Relaxed structures: ZnIn2Se4

Biaxial strain was applied to ZnIn2Se4 in the (001) plane. Positive strain is tensile. The atoms and the rest of the lattice relaxed, so that the only stress is the imposed one.

ZnIn2Se4 (P-42m), relaxed in HSE06 (our DFT code):
{"group": "P-42m", "cell": {"a": 5.807, "c": 5.735}, "sites": [["In", "2f", 0, 0.5, 0.5], ["Se", "4n", 0.2608, 0.2608, 0.7787], ["Zn", "1a", 0, 0, 0]]}

ZnIn2Se4 (P-42m), relaxed in optB88-vdW+U (VASP):
{"group": "P-42m", "cell": {"a": 5.822, "c": 5.703}, "sites": [["In", "2f", 0, 0.5, 0.5], ["Se", "4n", 0.2646, 0.2646, 0.7881], ["Zn", "1a", 0, 0, 0]]}

ZnIn2Se4 (P-42m), relaxed in vdW-DF3-opt1 (Quantum ESPRESSO):
{"group": "P-42m", "cell": {"a": 5.749, "c": 5.64}, "sites": [["In", "2f", 0, 0.5, 0.5], ["Se", "4n", 0.2665, 0.2665, 0.7892], ["Zn", "1a", 0, 0, 0]]}

ZnIn2Se4 (P-42m), relaxed in r2SCAN+D4 (our DFT code):
{"group": "P-42m", "cell": {"a": 5.772, "c": 5.673}, "sites": [["In", "2f", 0, 0.5, 0.5], ["Se", "4n", 0.2622, 0.2622, 0.7833], ["Zn", "1a", 0, 0, 0]]}

ZnIn2Se4 (P-42m), relaxed in HISS (our DFT code):
{"group": "P-42m", "cell": {"a": 5.769, "c": 5.693}, "sites": [["In", "2f", 0, 0.5, 0.5], ["Se", "4n", 0.2603, 0.2603, 0.7779], ["Zn", "1a", 0, 0, 0]]}

ZnIn2Se4 (P-42m), -2% biaxial strain in the (001) plane, relaxed in HSE06 (our DFT code):
{"group": "P-42m", "cell": {"a": 5.692, "c": 5.856}, "sites": [["In", "2f", 0, 0.5, 0.5], ["Se", "4n", 0.2634, 0.2634, 0.7784], ["Zn", "1a", 0, 0, 0]]}

ZnIn2Se4 (P-42m), -2% biaxial strain in the (001) plane, relaxed in PBEsol (our DFT code):
{"group": "P-42m", "cell": {"a": 5.628, "c": 5.754}, "sites": [["In", "2f", 0, 0.5, 0.5], ["Se", "4n", 0.268, 0.268, 0.7875], ["Zn", "1a", 0, 0, 0]]}

ZnIn2Se4 (P-42m), -2% biaxial strain in the (001) plane, relaxed in r2SCAN (our DFT code):
{"group": "P-42m", "cell": {"a": 5.684, "c": 5.83}, "sites": [["In", "2f", 0, 0.5, 0.5], ["Se", "4n", 0.2634, 0.2634, 0.7812], ["Zn", "1a", 0, 0, 0]]}

ZnIn2Se4 (P-42m), -2% biaxial strain in the (001) plane, relaxed in optB88-vdW+U (VASP):
{"group": "P-42m", "cell": {"a": 5.705, "c": 5.832}, "sites": [["In", "2f", 0, 0.5, 0.5], ["Se", "4n", 0.2671, 0.2671, 0.7872], ["Zn", "1a", 0, 0, 0]]}

ZnIn2Se4 (P-42m), -2% biaxial strain in the (001) plane, relaxed in vdW-DF3-opt1 (Quantum ESPRESSO):
{"group": "P-42m", "cell": {"a": 5.634, "c": 5.769}, "sites": [["In", "2f", 0, 0.5, 0.5], ["Se", "4n", 0.269, 0.269, 0.7883], ["Zn", "1a", 0, 0, 0]]}

ZnIn2Se4 (P-42m), -2% biaxial strain in the (001) plane, relaxed in r2SCAN+D4 (our DFT code):
{"group": "P-42m", "cell": {"a": 5.656, "c": 5.801}, "sites": [["In", "2f", 0, 0.5, 0.5], ["Se", "4n", 0.2647, 0.2647, 0.7828], ["Zn", "1a", 0, 0, 0]]}

ZnIn2Se4 (P-42m), -2% biaxial strain in the (001) plane, relaxed in HISS (our DFT code):
{"group": "P-42m", "cell": {"a": 5.654, "c": 5.814}, "sites": [["In", "2f", 0, 0.5, 0.5], ["Se", "4n", 0.2629, 0.2629, 0.7777], ["Zn", "1a", 0, 0, 0]]}

ZnIn2Se4 (P-42m), -2% biaxial strain in the (001) plane, relaxed in LDA (SIESTA):
{"group": "P-42m", "cell": {"a": 5.574, "c": 5.673}, "sites": [["In", "2f", 0, 0.5, 0.5], ["Se", "4n", 0.2723, 0.2723, 0.7935], ["Zn", "1a", 0, 0, 0]]}

ZnIn2Se4 (P-42m), -1% biaxial strain in the (001) plane, relaxed in HSE06 (our DFT code):
{"group": "P-42m", "cell": {"a": 5.75, "c": 5.796}, "sites": [["In", "2f", 0, 0.5, 0.5], ["Se", "4n", 0.2621, 0.2621, 0.7785], ["Zn", "1a", 0, 0, 0]]}

ZnIn2Se4 (P-42m), -1% biaxial strain in the (001) plane, relaxed in PBEsol (our DFT code):
{"group": "P-42m", "cell": {"a": 5.686, "c": 5.692}, "sites": [["In", "2f", 0, 0.5, 0.5], ["Se", "4n", 0.2666, 0.2666, 0.7878], ["Zn", "1a", 0, 0, 0]]}

ZnIn2Se4 (P-42m), -1% biaxial strain in the (001) plane, relaxed in r2SCAN (our DFT code):
{"group": "P-42m", "cell": {"a": 5.742, "c": 5.767}, "sites": [["In", "2f", 0, 0.5, 0.5], ["Se", "4n", 0.2622, 0.2622, 0.7815], ["Zn", "1a", 0, 0, 0]]}

ZnIn2Se4 (P-42m), -1% biaxial strain in the (001) plane, relaxed in optB88-vdW+U (VASP):
{"group": "P-42m", "cell": {"a": 5.763, "c": 5.768}, "sites": [["In", "2f", 0, 0.5, 0.5], ["Se", "4n", 0.2658, 0.2658, 0.7876], ["Zn", "1a", 0, 0, 0]]}

ZnIn2Se4 (P-42m), -1% biaxial strain in the (001) plane, relaxed in vdW-DF3-opt1 (Quantum ESPRESSO):
{"group": "P-42m", "cell": {"a": 5.692, "c": 5.706}, "sites": [["In", "2f", 0, 0.5, 0.5], ["Se", "4n", 0.2678, 0.2678, 0.7887], ["Zn", "1a", 0, 0, 0]]}

ZnIn2Se4 (P-42m), -1% biaxial strain in the (001) plane, relaxed in r2SCAN+D4 (our DFT code):
{"group": "P-42m", "cell": {"a": 5.714, "c": 5.738}, "sites": [["In", "2f", 0, 0.5, 0.5], ["Se", "4n", 0.2634, 0.2634, 0.783], ["Zn", "1a", 0, 0, 0]]}

ZnIn2Se4 (P-42m), -1% biaxial strain in the (001) plane, relaxed in HISS (our DFT code):
{"group": "P-42m", "cell": {"a": 5.712, "c": 5.753}, "sites": [["In", "2f", 0, 0.5, 0.5], ["Se", "4n", 0.2616, 0.2616, 0.7778], ["Zn", "1a", 0, 0, 0]]}

ZnIn2Se4 (P-42m), -1% biaxial strain in the (001) plane, relaxed in LDA (SIESTA):
{"group": "P-42m", "cell": {"a": 5.631, "c": 5.607}, "sites": [["In", "2f", 0, 0.5, 0.5], ["Se", "4n", 0.271, 0.271, 0.7941], ["Zn", "1a", 0, 0, 0]]}

ZnIn2Se4 (P-42m), +1% biaxial strain in the (001) plane, relaxed in HSE06 (our DFT code):
{"group": "P-42m", "cell": {"a": 5.866, "c": 5.671}, "sites": [["In", "2f", 0, 0.5, 0.5], ["Se", "4n", 0.2595, 0.2595, 0.7789], ["Zn", "1a", 0, 0, 0]]}

ZnIn2Se4 (P-42m), +1% biaxial strain in the (001) plane, relaxed in PBEsol (our DFT code):
{"group": "P-42m", "cell": {"a": 5.8, "c": 5.563}, "sites": [["In", "2f", 0, 0.5, 0.5], ["Se", "4n", 0.2639, 0.2639, 0.7886], ["Zn", "1a", 0, 0, 0]]}

ZnIn2Se4 (P-42m), +1% biaxial strain in the (001) plane, relaxed in r2SCAN (our DFT code):
{"group": "P-42m", "cell": {"a": 5.858, "c": 5.637}, "sites": [["In", "2f", 0, 0.5, 0.5], ["Se", "4n", 0.2597, 0.2597, 0.782], ["Zn", "1a", 0, 0, 0]]}

ZnIn2Se4 (P-42m), +1% biaxial strain in the (001) plane, relaxed in optB88-vdW+U (VASP):
{"group": "P-42m", "cell": {"a": 5.88, "c": 5.636}, "sites": [["In", "2f", 0, 0.5, 0.5], ["Se", "4n", 0.2634, 0.2634, 0.7886], ["Zn", "1a", 0, 0, 0]]}

ZnIn2Se4 (P-42m), +1% biaxial strain in the (001) plane, relaxed in vdW-DF3-opt1 (Quantum ESPRESSO):
{"group": "P-42m", "cell": {"a": 5.807, "c": 5.573}, "sites": [["In", "2f", 0, 0.5, 0.5], ["Se", "4n", 0.2652, 0.2652, 0.7897], ["Zn", "1a", 0, 0, 0]]}

ZnIn2Se4 (P-42m), +1% biaxial strain in the (001) plane, relaxed in r2SCAN+D4 (our DFT code):
{"group": "P-42m", "cell": {"a": 5.829, "c": 5.606}, "sites": [["In", "2f", 0, 0.5, 0.5], ["Se", "4n", 0.261, 0.261, 0.7837], ["Zn", "1a", 0, 0, 0]]}

ZnIn2Se4 (P-42m), +1% biaxial strain in the (001) plane, relaxed in HISS (our DFT code):
{"group": "P-42m", "cell": {"a": 5.828, "c": 5.628}, "sites": [["In", "2f", 0, 0.5, 0.5], ["Se", "4n", 0.259, 0.259, 0.7781], ["Zn", "1a", 0, 0, 0]]}

ZnIn2Se4 (P-42m), +1% biaxial strain in the (001) plane, relaxed in LDA (SIESTA):
{"group": "P-42m", "cell": {"a": 5.744, "c": 5.47}, "sites": [["In", "2f", 0, 0.5, 0.5], ["Se", "4n", 0.2684, 0.2684, 0.7954], ["Zn", "1a", 0, 0, 0]]}

ZnIn2Se4 (P-42m), +2% biaxial strain in the (001) plane, relaxed in HSE06 (our DFT code):
{"group": "P-42m", "cell": {"a": 5.924, "c": 5.605}, "sites": [["In", "2f", 0, 0.5, 0.5], ["Se", "4n", 0.2582, 0.2582, 0.7791], ["Zn", "1a", 0, 0, 0]]}

ZnIn2Se4 (P-42m), +2% biaxial strain in the (001) plane, relaxed in PBEsol (our DFT code):
{"group": "P-42m", "cell": {"a": 5.858, "c": 5.496}, "sites": [["In", "2f", 0, 0.5, 0.5], ["Se", "4n", 0.2625, 0.2625, 0.789], ["Zn", "1a", 0, 0, 0]]}

ZnIn2Se4 (P-42m), +2% biaxial strain in the (001) plane, relaxed in r2SCAN (our DFT code):
{"group": "P-42m", "cell": {"a": 5.916, "c": 5.569}, "sites": [["In", "2f", 0, 0.5, 0.5], ["Se", "4n", 0.2584, 0.2584, 0.7824], ["Zn", "1a", 0, 0, 0]]}

ZnIn2Se4 (P-42m), +2% biaxial strain in the (001) plane, relaxed in optB88-vdW+U (VASP):
{"group": "P-42m", "cell": {"a": 5.938, "c": 5.567}, "sites": [["In", "2f", 0, 0.5, 0.5], ["Se", "4n", 0.2622, 0.2622, 0.7892], ["Zn", "1a", 0, 0, 0]]}

ZnIn2Se4 (P-42m), +2% biaxial strain in the (001) plane, relaxed in vdW-DF3-opt1 (Quantum ESPRESSO):
{"group": "P-42m", "cell": {"a": 5.864, "c": 5.504}, "sites": [["In", "2f", 0, 0.5, 0.5], ["Se", "4n", 0.2639, 0.2639, 0.7903], ["Zn", "1a", 0, 0, 0]]}

ZnIn2Se4 (P-42m), +2% biaxial strain in the (001) plane, relaxed in r2SCAN+D4 (our DFT code):
{"group": "P-42m", "cell": {"a": 5.887, "c": 5.537}, "sites": [["In", "2f", 0, 0.5, 0.5], ["Se", "4n", 0.2598, 0.2598, 0.7841], ["Zn", "1a", 0, 0, 0]]}

ZnIn2Se4 (P-42m), +2% biaxial strain in the (001) plane, relaxed in HISS (our DFT code):
{"group": "P-42m", "cell": {"a": 5.885, "c": 5.563}, "sites": [["In", "2f", 0, 0.5, 0.5], ["Se", "4n", 0.2578, 0.2578, 0.7783], ["Zn", "1a", 0, 0, 0]]}

ZnIn2Se4 (P-42m), +2% biaxial strain in the (001) plane, relaxed in LDA (SIESTA):
{"group": "P-42m", "cell": {"a": 5.801, "c": 5.4}, "sites": [["In", "2f", 0, 0.5, 0.5], ["Se", "4n", 0.2671, 0.2671, 0.7961], ["Zn", "1a", 0, 0, 0]]}

ZnIn2Se4 (P-42m), +2% biaxial strain in the (001) plane, other dimensions held, relaxed in HSE06 (our DFT code):
{"group": "P-42m", "cell": {"a": 5.924, "c": 5.734}, "sites": [["In", "2f", 0, 0.5, 0.5], ["Se", "4n", 0.2568, 0.2568, 0.7753], ["Zn", "1a", 0, 0, 0]]}

ZnIn2Se4 (P-42m), +2% biaxial strain in the (001) plane, other dimensions held, relaxed in PBEsol (our DFT code):
{"group": "P-42m", "cell": {"a": 5.858, "c": 5.629}, "sites": [["In", "2f", 0, 0.5, 0.5], ["Se", "4n", 0.261, 0.261, 0.785], ["Zn", "1a", 0, 0, 0]]}

ZnIn2Se4 (P-42m), +2% biaxial strain in the (001) plane, other dimensions held, relaxed in r2SCAN (our DFT code):
{"group": "P-42m", "cell": {"a": 5.916, "c": 5.703}, "sites": [["In", "2f", 0, 0.5, 0.5], ["Se", "4n", 0.257, 0.257, 0.7786], ["Zn", "1a", 0, 0, 0]]}

ZnIn2Se4 (P-42m), +2% biaxial strain in the (001) plane, other dimensions held, relaxed in optB88-vdW+U (VASP):
{"group": "P-42m", "cell": {"a": 5.938, "c": 5.703}, "sites": [["In", "2f", 0, 0.5, 0.5], ["Se", "4n", 0.2609, 0.2609, 0.7854], ["Zn", "1a", 0, 0, 0]]}

ZnIn2Se4 (P-42m), +2% biaxial strain in the (001) plane, other dimensions held, relaxed in vdW-DF3-opt1 (Quantum ESPRESSO):
{"group": "P-42m", "cell": {"a": 5.864, "c": 5.64}, "sites": [["In", "2f", 0, 0.5, 0.5], ["Se", "4n", 0.2625, 0.2625, 0.7863], ["Zn", "1a", 0, 0, 0]]}

ZnIn2Se4 (P-42m), +2% biaxial strain in the (001) plane, other dimensions held, relaxed in r2SCAN+D4 (our DFT code):
{"group": "P-42m", "cell": {"a": 5.887, "c": 5.673}, "sites": [["In", "2f", 0, 0.5, 0.5], ["Se", "4n", 0.2583, 0.2583, 0.7802], ["Zn", "1a", 0, 0, 0]]}

ZnIn2Se4 (P-42m), +2% biaxial strain in the (001) plane, other dimensions held, relaxed in HISS (our DFT code):
{"group": "P-42m", "cell": {"a": 5.885, "c": 5.691}, "sites": [["In", "2f", 0, 0.5, 0.5], ["Se", "4n", 0.2563, 0.2563, 0.7745], ["Zn", "1a", 0, 0, 0]]}

ZnIn2Se4 (P-42m), +2% biaxial strain in the (001) plane, other dimensions held, relaxed in LDA (SIESTA):
{"group": "P-42m", "cell": {"a": 5.801, "c": 5.539}, "sites": [["In", "2f", 0, 0.5, 0.5], ["Se", "4n", 0.2656, 0.2656, 0.7921], ["Zn", "1a", 0, 0, 0]]}
